Relaxed structures: WO3

A uniaxial stress strained WO3 along [100]. Positive strain is tensile. The atoms and the rest of the lattice relaxed, so that the only stress is the imposed one.

WO3 (P4/ncc), relaxed in r2SCAN-L (VASP):
{"group": "P4/ncc", "origin": 2, "cell": {"a": 5.259, "c": 7.887}, "sites": [["O", "4c", 0.25, 0.25, 0.4939], ["O", "8f", 0.047, 0.547, 0.25], ["W", "4c", 0.25, 0.25, 0.2181]]}

WO3 (P4/ncc), +1.2% uniaxial strain along [100], relaxed in PBEsol (VASP):
{"group": "Pccn", "cell": {"a": 5.3, "b": 5.401, "c": 7.809}, "sites": [["O", "4d", 0.25, 0.75, 0.0054], ["O", "8e", 0.0074, 0.0075, 0.7501], ["W", "4d", 0.25, 0.75, 0.2782]]}

WO3 (P4/ncc), +2.4% uniaxial strain along [100], relaxed in PBEsol (VASP):
{"group": "Pccn", "cell": {"a": 5.27, "b": 5.465, "c": 7.795}, "sites": [["O", "4d", 0.25, 0.75, 0.0049], ["O", "8e", 0.0008, 0.001, 0.2501], ["W", "4d", 0.25, 0.75, 0.2769]]}

WO3 (P4/ncc), +3.6% uniaxial strain along [100], relaxed in PBEsol (VASP):
{"group": "Pccn", "cell": {"a": 5.236, "b": 5.529, "c": 7.775}, "sites": [["O", "4d", 0.25, 0.75, 0.0045], ["O", "8e", 0.0001, 0.0002, 0.75], ["W", "4d", 0.25, 0.75, 0.2755]]}

WO3 (P4/ncc), +3.6% uniaxial strain along [100], other dimensions held, relaxed in PBEsol (VASP):
{"group": "Pccn", "cell": {"a": 5.337, "b": 5.529, "c": 7.828}, "sites": [["O", "4d", 0.25, 0.75, 0.002], ["O", "8e", 0.0001, 0.0002, 0.75], ["W", "4d", 0.25, 0.75, 0.2744]]}
